Relaxed structures: Ti4Cu2O

In Ti4Cu2O, one Cu atom in 8 was replaced by Nb, Ta or Ir. All runs used one cell of 28 atoms, in which the atoms and the lattice relaxed.

Nb substituting for Cu in Ti4Cu2O (Fd-3m), 1 in 8, spin-polarized, relaxed in r2SCAN:
{"group": "R3m", "cell": {"a": 8.08, "c": 19.974}, "sites": [["Cu", "3a", 0, 0, 0.5873], ["Cu", "9b", 0.1089, 0.5544, 0.1369], ["Cu", "9b", 0.2198, 0.4397, 0.9456], ["Nb", "3a", 0, 0, 0.1664], ["O", "3a", 0, 0, 0.8744], ["O", "9b", 0.0011, 0.5005, 0.3737], ["Ti", "3a", 0, 0, 0.3744], ["Ti", "9b", 0.0842, 0.5421, 0.477], ["Ti", "9b", 0.0908, 0.5454, 0.7279], ["Ti", "9b", 0.1719, 0.3439, 0.2112], ["Ti", "9b", 0.2104, 0.4209, 0.3555], ["Ti", "9b", 0.2109, 0.4218, 0.6049]]}

Nb substituting for Cu in Ti4Cu2O (Fd-3m), 1 in 8, spin-polarized, relaxed in PBEsol:
{"group": "R3m", "cell": {"a": 8.011, "c": 19.85}, "sites": [["Cu", "3a", 0, 0, 0.5856], ["Cu", "9b", 0.1107, 0.5554, 0.1374], ["Cu", "9b", 0.2207, 0.4414, 0.9454], ["Nb", "3a", 0, 0, 0.166], ["O", "3a", 0, 0, 0.8741], ["O", "9b", 0.0014, 0.5007, 0.3735], ["Ti", "3a", 0, 0, 0.3744], ["Ti", "9b", 0.087, 0.5435, 0.4763], ["Ti", "9b", 0.0908, 0.5454, 0.7267], ["Ti", "9b", 0.1715, 0.3429, 0.2115], ["Ti", "9b", 0.2128, 0.4256, 0.3565], ["Ti", "9b", 0.2131, 0.4262, 0.6059]]}

Ta substituting for Cu in Ti4Cu2O (Fd-3m), 1 in 8, spin-polarized, relaxed in r2SCAN:
{"group": "R3m", "cell": {"a": 8.084, "c": 19.973}, "sites": [["Cu", "3a", 0, 0, 0.5881], ["Cu", "9b", 0.1089, 0.5544, 0.1365], ["Cu", "9b", 0.2202, 0.4404, 0.9448], ["O", "3a", 0, 0, 0.8745], ["O", "9b", 0.0014, 0.5007, 0.3735], ["Ta", "3a", 0, 0, 0.1665], ["Ti", "3a", 0, 0, 0.374], ["Ti", "9b", 0.0826, 0.5413, 0.4771], ["Ti", "9b", 0.0913, 0.5456, 0.7282], ["Ti", "9b", 0.1733, 0.3466, 0.2115], ["Ti", "9b", 0.2104, 0.4208, 0.3556], ["Ti", "9b", 0.2109, 0.4219, 0.6051]]}

Ta substituting for Cu in Ti4Cu2O (Fd-3m), 1 in 8, spin-polarized, relaxed in PBEsol:
{"group": "R3m", "cell": {"a": 8.014, "c": 19.852}, "sites": [["Cu", "3a", 0, 0, 0.5862], ["Cu", "9b", 0.1108, 0.5554, 0.1372], ["Cu", "9b", 0.2212, 0.4425, 0.9449], ["O", "3a", 0, 0, 0.8741], ["O", "9b", 0.0018, 0.5009, 0.3733], ["Ta", "3a", 0, 0, 0.1658], ["Ti", "3a", 0, 0, 0.3742], ["Ti", "9b", 0.0856, 0.5428, 0.4764], ["Ti", "9b", 0.0911, 0.5456, 0.7269], ["Ti", "9b", 0.1726, 0.3452, 0.2119], ["Ti", "9b", 0.2128, 0.4255, 0.3566], ["Ti", "9b", 0.2131, 0.4262, 0.606]]}

Ir substituting for Cu in Ti4Cu2O (Fd-3m), 1 in 8, spin-polarized, relaxed in r2SCAN:
{"group": "R3m", "cell": {"a": 8.094, "c": 19.69}, "sites": [["Cu", "3a", 0, 0, 0.4144], ["Cu", "9b", 0.1101, 0.555, 0.3891], ["Cu", "9b", 0.2214, 0.4429, 0.1953], ["Ir", "3a", 0, 0, 0.841], ["O", "3a", 0, 0, 0.1243], ["O", "9b", 0.1672, 0.3344, 0.9581], ["Ti", "3a", 0, 0, 0.6253], ["Ti", "9b", 0.0031, 0.5016, 0.1244], ["Ti", "9b", 0.0892, 0.5446, 0.9771], ["Ti", "9b", 0.0926, 0.5463, 0.7265], ["Ti", "9b", 0.2097, 0.4194, 0.6062], ["Ti", "9b", 0.2117, 0.4234, 0.8549]]}

Ir substituting for Cu in Ti4Cu2O (Fd-3m), 1 in 8, spin-polarized, relaxed in PBEsol:
{"group": "R3m", "cell": {"a": 8.031, "c": 19.556}, "sites": [["Cu", "3a", 0, 0, 0.4159], ["Cu", "9b", 0.1109, 0.2217, 0.7223], ["Cu", "9b", 0.2214, 0.1107, 0.5276], ["Ir", "3a", 0, 0, 0.8411], ["O", "3a", 0, 0, 0.1246], ["O", "9b", 0.1673, 0.3346, 0.9582], ["Ti", "3a", 0, 0, 0.6247], ["Ti", "9b", 0.0024, 0.5012, 0.1237], ["Ti", "9b", 0.0934, 0.5467, 0.7264], ["Ti", "9b", 0.094, 0.547, 0.9761], ["Ti", "9b", 0.2104, 0.4209, 0.6076], ["Ti", "9b", 0.2132, 0.4264, 0.8561]]}
